Relaxed structures: NiPt

The crystal structure of NiPt was changed from CuPt type to P4/mmm or CsCl type. The composition was held, and the atoms and the lattice relaxed within each structure's symmetry.

NiPt (P4/mmm), spin-polarized, relaxed in LDA (VASP) (doubtful):
{"group": "P4/mmm", "cell": {"a": 2.673, "c": 3.5}, "sites": [["Ni", "1d", 0.5, 0.5, 0.5], ["Pt", "1a", 0, 0, 0]]}

NiPt (Pm-3m), unstable to distortion according to a learned potential, relaxed in LDA (VASP):
{"group": "Pm-3m", "cell": {"a": 2.924}, "sites": [["Ni", "1a", 0, 0, 0], ["Pt", "1b", 0.5, 0.5, 0.5]]}
